Pd3MgO6 (Cmmm)

Pd3MgO6 was derived from Pd3ZnO6 (Cmmm) by replacing Zn by Mg.

Method
The geometry is from r2SCAN (our DFT code, 500 eV cutoff) under symmetry constraints. Single-point runs followed with the hybrid HSE06 (our DFT code).

Computing times, on virtual CPUs of a shared AMD EPYC server
Method | k-points | One run
r2SCAN (our DFT code) | 6×6×10 | 66 s on 1 CPU
r2SCAN+rVV10 (our DFT code) | 6×6×10 | 34 s on 1 CPU
HISS (our DFT code) | 3×3×6 | 54 s on 1 CPU
HSE06 (our DFT code) | 3×3×6 | 52 s on 1 CPU
PBEsol+DMFT (w2dynamics) | 12×6×6 | not given
One run is the wall time to compute the 10-atom cell from scratch, at fixed geometry with those k-points, plus any analysis of its bands, orbitals and charges, which differs between methods. DMFT's k-points and times are for primitive cells, which can have fewer atoms, and one run covers its bands and all the iterations of its loop.

For the thermal conductivity, force constants were fitted to randomly displaced supercells, with k-meshes of their own, for the phonons' Boltzmann equation with three-phonon, four-phonon and isotope scattering. The crystal is perfect, ordered and at its 0 K volume, and conduction and scattering by electrons are left out. With r2SCAN or PBEsol, half of about 90 measured crystals came within a fifth and nine in ten within a factor of 2, not counting the softest and most anharmonic, for which no value is given. A learned potential lacks long-range dipole forces, and is typically 10 to 25% from DFT.

Properties
Property | Method and value
Band gap (eV) | r2SCAN gives 0.50, HSE06 gives 1.34
Formation energy (eV/atom) | r2SCAN gives −1.056
Volume per atom (Å³) | r2SCAN gives 10.96
Mean lattice thermal conductivity at 300 K (W/(m K)) | r2SCAN gives 27.6

In r2SCAN the gap is nearly direct; the valence edge is mainly Pd d and O p; the conduction edge is mainly Pd d and O p. The hybrid HISS in our DFT code disagrees on the band gap, giving 1.86 eV. TASK in the program GPAW has no result, as it didn't converge within the allowed steps. Dynamical mean-field theory (PBEsol+DMFT in w2dynamics; U = 5.2 eV and J = 0.7 eV on Pd d; a static U of 8 eV on O p) describes the paramagnet at 600 K. Such results depend on U and J, and a gap is typically 0.6 eV off. The paramagnet is an insulator, whose states are 74% Pd d just below the gap and 7% just above. It has a gap of about 0.8 eV and no large unscreened d moment.

Stability
At 0 K, r2SCAN finds no imaginary vibration at the zone centre.

Structure
data_Pd3MgO6
_symmetry_space_group_name_H-M 'Cmmm'
_symmetry_Int_Tables_number 65
_cell_length_a 7.09
_cell_length_b 9.878
_cell_length_c 3.13
_cell_angle_alpha 90
_cell_angle_beta 90
_cell_angle_gamma 90
loop_
_atom_site_label
_atom_site_fract_x
_atom_site_fract_y
_atom_site_fract_z
O1 0 0.1497 0.5
O2 0.2896 0.1266 0
Mg1 0 0 0
Pd1 0 0.5 0
Pd2 0.25 0.25 0.5